Crystal record: Ba4PdCuZn2 (P-6m2)

The starting structure is a calculated one from the Open Quantum Materials Database.

Structure relaxed by rVV10 in our DFT code. Relaxed separately: the hybrid HSE06+D3(BJ) (our DFT code), r2SCAN+D3(BJ) (our DFT code) and BEEF-vdW (VASP).

Computing times, on virtual CPUs of a shared AMD EPYC server
Method | k-points | One run
rVV10 (our DFT code) | 9×9×2 | 73 s on 1 CPU
BEEF-vdW (VASP) | 9×9×2 | not given
r2SCAN+D3(BJ) (our DFT code) | 9×9×2 | 72 s on 1 CPU
HSE03 (our DFT code) | 7×7×2 | 90 s on 4 CPUs
HSE06+D3(BJ) (our DFT code) | 7×7×2 | 88 s on 4 CPUs
One run is the wall time to compute the 8-atom cell from scratch, at fixed geometry with those k-points, plus any analysis of its bands, orbitals and charges, which differs between methods.

HSE06+D3(BJ) (our DFT code): In tests on layered crystals, this functional made a layer's own lattice about 1% too small, and put the layers about 3% too close. HSE06+D3(BJ) tends to make a metal's bands too wide and its moments too large, so a GGA is often nearer to measurement. BEEF-vdW is a GGA with nonlocal correlation for dispersion forces, fitted with surface chemistry in mind. The density of states is a broadened average over interpolated bands, and can be 20% or more from the value at the Fermi level itself. The geometry comes from the rVV10 functional, which tends to make lattice constants too large, by up to about 3%.

Property | rVV10 | HSE06+D3(BJ) | r2SCAN+D3(BJ) | BEEF-vdW
Formation energy (eV/atom) | −0.318 | −0.219 | −0.240 | −0.323
Volume per atom (Å³) | 37.28 | 35.43 | 36.95 | 39.05
Bulk modulus (GPa) | 18 | n/a | 17 | n/a
Density of states at E_F (states/eV per atom) | 0.90 | 0.87 | 0.88 | 0.90
Shear modulus (GPa) | 7 | n/a | 6 | n/a
Debye temperature from elasticity (K) | 122 | n/a | 110 | n/a
Highest phonon at Γ (cm⁻¹) | 161 | n/a | 166 | n/a

It has no band gap in rVV10. It has none in HSE03 or HSE06+D3(BJ) either.

At 0 K, rVV10 finds no imaginary vibration at the zone centre.

The crystal is hexagonal (P-6m2). Its primitive cell in extended XYZ format, in Å:
8
Lattice="4.5592 0 0 -2.2796 3.9484 0 0 0 16.566" pbc="T T T"
Cu 2.28 1.316 8.283
Zn 0 0 0
Zn 0 2.632 8.283
Pd 2.28 1.316 0
Ba 0 0 6.132
Ba 0 0 10.434
Ba 0 2.632 2.168
Ba 0 2.632 14.398